Computed properties of Zr2SnGeO8 (Cmm2)

Zr2SnGeO8 was derived from Hf2SnGeO8 (P2; itself made from SnO2 by substitution) by replacing Hf by Zr.

VASP relaxed the cell in PBEsol, with PBE PAW potentials (O, Ge_d, Zr_sv, Sn_d), a 520 eV cutoff, Gaussian smearing of 0.02 eV. That geometry also served for the hybrid HSE06 (VASP). A copy was also relaxed with the machine-learned potential MACE-MPA-0 and rSCAN (VASP).

Computing times, on virtual CPUs of a shared Intel Xeon server
Method | k-points | One run
PBEsol (VASP) | 5×4×5 | 2 min on 1 CPU
rSCAN (VASP) | 5×4×5 | 2.8 min on 2 CPUs
HSE06 (VASP) | 3×2×3 | 6.9 min on 2 CPUs
MACE-MPA-0 | n/a | 1.1 s on 1 CPU
One run is the wall time to compute the 12-atom cell from scratch, at fixed geometry with those k-points, plus any analysis of its bands, orbitals and charges, which differs between methods.

Property | Method and value
Band gap (eV) | PBEsol gives 2.49, HSE06 gives 4.28, rSCAN gives 3.13
Formation energy (eV/atom) | PBEsol gives −2.571, MACE-MPA-0 gives −2.572, rSCAN gives −2.756
Volume per atom (Å³) | PBEsol gives 11.77, MACE-MPA-0 gives 12.22, rSCAN gives 11.74
Mean static permittivity | PBEsol gives 32.5
Bulk modulus (GPa) | PBEsol gives 207, MACE-MPA-0 gives 182
Harmonic-mean electron mass (m_e) | PBEsol gives 0.630, rSCAN gives 0.802
Harmonic-mean hole mass (m_e) | PBEsol gives 1.85, rSCAN gives 1.88
Mean electronic permittivity | PBEsol gives 4.90
Shear modulus (GPa) | PBEsol gives 98, MACE-MPA-0 gives 88

In PBEsol the gap is direct; the valence edge is mainly O p.

At 0 K, PBEsol finds no imaginary vibration at the zone centre.

Orthorhombic, Cmm2 (No. 35), with a = 6.670 Å, b = 6.691 Å, c = 6.328 Å
O 4e (0, 0.288, 0.002), 4d (0.187, 0, 0.228), 4e (0, 0.309, 0.505), 4d (0.189, 0, 0.766)
Ge 2a (0, 0, 0.997)
Sn 2b (0, 1/2, 0.760)
Zr 2b (0, 1/2, 0.242), 2a (0, 0, 0.498)

Zr has 6 O at 2.07 to 2.12 Å; Sn has 6 O at 2.06 to 2.09 Å; Ge has 6 O at 1.92 to 1.93 Å.